Relaxed structures: Au2Cu3

The outermost plane of Au on both faces of a (001) film of Au2Cu3 was replaced by Li, Pd or Ag. The film has 10 atoms in its cell. They relaxed, at the in-plane lattice that an earlier step gave it.

A (001) film of Au2Cu3, about 15 Å thick, relaxed in PBEsol:
10
Lattice="3.4193 0 0 0 2.7602 0 0 0 25.7031" pbc="T T F"
Au 1.71 1.38 6.518
Cu 0 0 7.943
Cu 1.71 1.38 9.214
Cu 0 0 10.436
Au 1.71 1.38 11.929
Au 0 0 13.774
Cu 1.71 1.38 15.267
Cu 0 0 16.489
Cu 1.71 1.38 17.76
Au 0 0 19.185

A (001) film of Au2Cu3, about 15 Å thick, relaxed in r2SCAN:
10
Lattice="3.4193 0 0 0 2.7602 0 0 0 25.7031" pbc="T T F"
Au 1.71 1.38 6.409
Cu 0 0 7.866
Cu 1.71 1.38 9.145
Cu 0 0 10.371
Au 1.71 1.38 11.894
Au 0 0 13.809
Cu 1.71 1.38 15.332
Cu 0 0 16.558
Cu 1.71 1.38 17.837
Au 0 0 19.294

A (001) film of Au2Cu3, about 15 Å thick, with Li for the outermost Au, relaxed in PBEsol:
10
Lattice="3.4193 0 0 0 2.7602 0 0 0 25.6677" pbc="T T F"
Li 1.71 1.38 6.574
Cu 0 0 7.983
Cu 1.71 1.38 9.174
Cu 0 0 10.445
Au 1.71 1.38 11.907
Au 0 0 13.761
Cu 1.71 1.38 15.223
Cu 0 0 16.493
Cu 1.71 1.38 17.685
Li 0 0 19.094

A (001) film of Au2Cu3, about 15 Å thick, with Li for the outermost Au, relaxed in r2SCAN:
10
Lattice="3.4193 0 0 0 2.7602 0 0 0 25.6677" pbc="T T F"
Li 1.71 1.38 6.467
Cu 0 0 7.893
Cu 1.71 1.38 9.096
Cu 0 0 10.371
Au 1.71 1.38 11.867
Au 0 0 13.801
Cu 1.71 1.38 15.296
Cu 0 0 16.572
Cu 1.71 1.38 17.775
Li 0 0 19.201

A (001) film of Au2Cu3, about 15 Å thick, with Pd for the outermost Au, relaxed in PBEsol:
10
Lattice="3.4193 0 0 0 2.7602 0 0 0 25.6677" pbc="T T F"
Pd 1.71 1.38 6.655
Cu 0 0 7.962
Cu 1.71 1.38 9.201
Cu 0 0 10.449
Au 1.71 1.38 11.903
Au 0 0 13.764
Cu 1.71 1.38 15.219
Cu 0 0 16.466
Cu 1.71 1.38 17.706
Pd 0 0 19.012

A (001) film of Au2Cu3, about 15 Å thick, with Pd for the outermost Au, relaxed in r2SCAN:
10
Lattice="3.4193 0 0 0 2.7602 0 0 0 25.6677" pbc="T T F"
Pd 1.71 1.38 6.557
Cu 0 0 7.884
Cu 1.71 1.38 9.129
Cu 0 0 10.383
Au 1.71 1.38 11.866
Au 0 0 13.801
Cu 1.71 1.38 15.285
Cu 0 0 16.539
Cu 1.71 1.38 17.784
Pd 0 0 19.111

A (001) film of Au2Cu3, about 15 Å thick, with Ag for the outermost Au, relaxed in PBEsol:
10
Lattice="3.4193 0 0 0 2.7602 0 0 0 25.6677" pbc="T T F"
Ag 1.71 1.38 6.47
Cu 0 0 7.935
Cu 1.71 1.38 9.185
Cu 0 0 10.421
Au 1.71 1.38 11.91
Au 0 0 13.758
Cu 1.71 1.38 15.246
Cu 0 0 16.482
Cu 1.71 1.38 17.733
Ag 0 0 19.197

A (001) film of Au2Cu3, about 15 Å thick, with Ag for the outermost Au, relaxed in r2SCAN:
10
Lattice="3.4193 0 0 0 2.7602 0 0 0 25.6677" pbc="T T F"
Ag 1.71 1.38 6.357
Cu 0 0 7.858
Cu 1.71 1.38 9.116
Cu 0 0 10.356
Au 1.71 1.38 11.874
Au 0 0 13.794
Cu 1.71 1.38 15.311
Cu 0 0 16.552
Cu 1.71 1.38 17.81
Ag 0 0 19.311
